Relaxed structures: HgCdSeTe

In HgCdSeTe, every Hg atom was replaced by Be or Pb. Each began in the structure of HgCdSeTe, and the atoms and the lattice relaxed within its symmetry.

BeCdSeTe (Amm2), unstable to distortion according to a learned potential, relaxed in PBEsol (VASP):
{"group": "Amm2", "cell": {"a": 5.075, "b": 5.341, "c": 6.56}, "sites": [["Be", "2b", 0.5, 0, 0.7732], ["Cd", "2a", 0, 0, 0.342], ["Se", "2a", 0, 0, 0.7391], ["Te", "2b", 0.5, 0, 0.1457]]}

PbCdSeTe (Amm2), held on the lattice of HgCdSeTe, relaxed in PBEsol (VASP):
{"group": "Amm2", "cell": {"a": 5.578, "b": 5.688, "c": 6.675}, "sites": [["Cd", "2a", 0, 0, 0.3241], ["Pb", "2b", 0.5, 0, 0.7515], ["Se", "2a", 0, 0, 0.7242], ["Te", "2b", 0.5, 0, 0.2002]]}
